Relaxed structures: IrB3

Films of IrB3 with (11-20) faces were cut to different thicknesses. Each has the bulk's composition, and bare surfaces. The in-plane lattice was held at the bulk's, and all atoms relaxed.

The (11-20) surface of IrB3 (P63/mmc), 4.4 Å film, relaxed in r2SCAN:
24
Lattice="9.1829 0 0 0 5.0735 0 0 0 15.9075" pbc="T T F"
B 6.08 0.998 6.581
B 7.694 0.998 6.581
Ir 0 2.537 6.636
Ir 4.591 2.537 6.636
B 6.887 2.51 6.606
B 2.296 2.563 6.606
B 1.489 4.075 6.581
B 3.103 4.075 6.581
Ir 0 0 7.954
Ir 4.591 0 7.954
B 6.887 0.03 7.954
B 1.476 1.61 7.954
B 3.115 1.61 7.954
B 6.067 3.464 7.954
B 7.707 3.464 7.954
B 2.296 5.043 7.954
B 6.08 0.998 9.327
B 7.694 0.998 9.327
Ir 0 2.537 9.271
Ir 4.591 2.537 9.271
B 6.887 2.51 9.302
B 2.296 2.563 9.302
B 1.489 4.075 9.327
B 3.103 4.075 9.327

The (11-20) surface of IrB3 (P63/mmc), 4.4 Å film, relaxed in PBEsol:
24
Lattice="9.2053 0 0 0 5.0382 0 0 0 15.9075" pbc="T T F"
B 6.092 0.987 6.593
B 7.716 0.987 6.593
Ir 0 2.519 6.642
B 2.301 2.541 6.608
Ir 4.603 2.519 6.642
B 6.904 2.498 6.608
B 1.49 4.052 6.593
B 3.113 4.052 6.593
Ir 0 0 7.954
Ir 4.603 0 7.954
B 6.904 0.028 7.954
B 1.481 1.601 7.954
B 3.121 1.601 7.954
B 6.084 3.437 7.954
B 7.724 3.437 7.954
B 2.301 5.01 7.954
B 6.092 0.987 9.314
B 7.716 0.987 9.314
Ir 0 2.519 9.266
B 2.301 2.541 9.3
Ir 4.603 2.519 9.266
B 6.904 2.498 9.3
B 1.49 4.052 9.314
B 3.113 4.052 9.314

The (11-20) surface of IrB3 (P63/mmc), 5.8 Å film, relaxed in r2SCAN:
32
Lattice="9.1829 0 0 0 5.0735 0 0 0 17.3613" pbc="T T F"
B 6.077 0.997 6.45
B 7.698 0.997 6.45
B 1.485 4.076 6.45
B 3.106 4.076 6.45
Ir 0 2.537 6.725
Ir 4.591 2.537 6.725
B 6.887 2.479 6.688
B 2.296 2.595 6.688
Ir 0 0 7.692
Ir 4.591 0 7.692
B 6.887 0.087 7.867
B 2.296 4.986 7.867
B 1.481 1.61 7.964
B 3.111 1.61 7.964
B 6.072 3.464 7.964
B 7.702 3.464 7.964
B 6.072 0.927 9.397
B 7.702 0.927 9.397
B 1.481 4.147 9.397
B 3.111 4.147 9.397
B 2.296 2.449 9.494
B 6.887 2.624 9.494
Ir 0 2.537 9.67
Ir 4.591 2.537 9.67
Ir 0 0 10.637
Ir 4.591 0 10.637
B 2.296 0.058 10.673
B 6.887 5.015 10.673
B 1.485 1.54 10.911
B 3.106 1.54 10.911
B 6.077 3.534 10.911
B 7.698 3.534 10.911

The (11-20) surface of IrB3 (P63/mmc), 5.8 Å film, relaxed in PBEsol:
32
Lattice="9.2053 0 0 0 5.0382 0 0 0 17.3613" pbc="T T F"
B 6.089 0.985 6.472
B 7.719 0.985 6.472
B 1.486 4.053 6.472
B 3.116 4.053 6.472
Ir 0 2.519 6.736
Ir 4.603 2.519 6.736
B 6.904 2.468 6.691
B 2.301 2.57 6.691
Ir 0 0 7.716
Ir 4.603 0 7.716
B 6.904 0.08 7.875
B 2.301 4.958 7.875
B 1.485 1.604 7.979
B 3.118 1.604 7.979
B 6.088 3.434 7.979
B 7.72 3.434 7.979
B 6.088 0.915 9.383
B 7.72 0.915 9.383
B 1.485 4.123 9.383
B 3.118 4.123 9.383
B 2.301 2.439 9.486
B 6.904 2.599 9.486
Ir 0 2.519 9.646
Ir 4.603 2.519 9.646
Ir 0 0 10.626
Ir 4.603 0 10.626
B 2.301 0.051 10.671
B 6.904 4.987 10.671
B 1.486 1.534 10.889
B 3.116 1.534 10.889
B 6.089 3.504 10.889
B 7.719 3.504 10.889

The (11-20) surface of IrB3 (P63/mmc), 7.3 Å film, relaxed in r2SCAN:
40
Lattice="9.1829 0 0 0 5.0735 0 0 0 18.8151" pbc="T T F"
B 6.081 0.979 6.472
B 7.693 0.979 6.472
B 1.49 4.095 6.472
B 3.102 4.095 6.472
B 6.887 2.473 6.624
B 2.296 2.6 6.624
Ir 0 2.537 6.677
Ir 4.591 2.537 6.677
Ir 0 0 7.755
Ir 4.591 0 7.755
B 6.887 0.067 7.907
B 1.487 1.62 7.913
B 3.105 1.62 7.913
B 6.078 3.453 7.913
B 7.696 3.453 7.913
B 2.296 5.006 7.907
B 6.086 0.87 9.408
B 7.688 0.87 9.408
Ir 0 2.537 9.408
B 2.296 2.51 9.408
Ir 4.591 2.537 9.408
B 6.887 2.564 9.408
B 1.495 4.203 9.408
B 3.097 4.203 9.408
B 6.887 0.067 10.908
B 1.487 1.62 10.902
B 3.105 1.62 10.902
B 6.078 3.453 10.902
B 7.696 3.453 10.902
B 2.296 5.006 10.908
Ir 0 0 11.06
Ir 4.591 0 11.06
Ir 0 2.537 12.138
Ir 4.591 2.537 12.138
B 6.887 2.473 12.191
B 2.296 2.6 12.191
B 6.081 0.979 12.343
B 7.693 0.979 12.343
B 1.49 4.095 12.343
B 3.102 4.095 12.343

The (11-20) surface of IrB3 (P63/mmc), 7.3 Å film, relaxed in PBEsol:
40
Lattice="9.2053 0 0 0 5.0382 0 0 0 18.8151" pbc="T T F"
B 6.093 0.968 6.498
B 7.715 0.968 6.498
B 1.491 4.07 6.498
B 3.112 4.07 6.498
B 6.904 2.461 6.628
B 2.301 2.578 6.628
Ir 0 2.519 6.693
Ir 4.603 2.519 6.693
Ir 0 0 7.788
Ir 4.603 0 7.788
B 6.904 0.06 7.916
B 1.491 1.614 7.927
B 3.111 1.614 7.927
B 6.094 3.424 7.927
B 7.714 3.424 7.927
B 2.301 4.978 7.916
B 6.099 0.857 9.408
B 7.708 0.857 9.408
Ir 0 2.519 9.408
B 2.301 2.495 9.408
Ir 4.603 2.519 9.408
B 6.904 2.543 9.408
B 1.497 4.181 9.408
B 3.106 4.181 9.408
B 6.904 0.06 10.899
B 1.491 1.614 10.888
B 3.111 1.614 10.888
B 6.094 3.424 10.888
B 7.714 3.424 10.888
B 2.301 4.978 10.899
Ir 0 0 11.027
Ir 4.603 0 11.027
Ir 0 2.519 12.122
Ir 4.603 2.519 12.122
B 6.904 2.461 12.187
B 2.301 2.578 12.187
B 6.093 0.968 12.317
B 7.715 0.968 12.317
B 1.491 4.07 12.317
B 3.112 4.07 12.317
